Computed properties of V5InB2 (Immm)

V5InB2 was derived from V5AlC2 (Immm) by replacing Al by In, then replacing C by B.

How was it computed?
Structure relaxed by r2SCAN in a DFT program. Relaxed separately: the hybrid HSE06 and PBEsol.

Computing times, on virtual CPUs of a shared AMD EPYC server
Method | k-points | One run
r2SCAN | 12×12×12 | 1.9 min on 1 CPU
PBEsol | 12×12×12 | 76 s on 1 CPU
r2SCAN+D3(BJ) | 12×12×12 | 90 s on 2 CPUs
HSE06 | 10×10×10 | 48 s on 12 CPUs
One run is the wall time to compute the 8-atom cell from scratch, at fixed geometry with those k-points, plus any analysis of its bands, orbitals and charges, which differs between methods.

HSE06 tends to make a metal's bands too wide and its moments too large, so a GGA is often nearer to measurement. The density of states is a broadened average over interpolated bands, and can be 20% or more from the value at the Fermi level itself.

Where are the atoms?
The crystal is orthorhombic (Immm). Its primitive cell in fractional coordinates:
a, b, c = 3.245, 5.619, 6.497 Å; α, β, γ = 115.62°, 104.46°, 90°
B 0.8035 0.8035 0.6069
B 0.1965 0.1965 0.3931
In 0 0.5 0
V 0 0 0
V 0.6545 0.9231 0.309
V 0.3455 0.0769 0.691
V 0.6545 0.3859 0.309
V 0.3455 0.6141 0.691

What is known of its stability?
At 0 K, PBEsol finds no imaginary vibration at the zone centre, though the machine-learned potential MACE-MPA-0 finds almost no stiffness against one strain.

What does the calculation predict?
Property | Method and value
Formation energy (eV/atom) | r2SCAN gives −0.240, HSE06 gives −0.299, PBEsol gives −0.196
Volume per atom (Å³) | r2SCAN gives 12.83, HSE06 gives 12.65, PBEsol gives 12.56
Bulk modulus (GPa) | r2SCAN gives 176, PBEsol gives 180
Density of states within 0.4 eV of E_F (states/eV per atom) | r2SCAN gives 0.55, HSE06 gives 0.34, PBEsol gives 0.65
Shear modulus (GPa) | r2SCAN gives 75, PBEsol gives 68
Debye temperature from elasticity (K) | r2SCAN gives 489, PBEsol gives 465

It has no band gap in r2SCAN, and the states at the Fermi level are mainly V d. It has none in HSE06 either.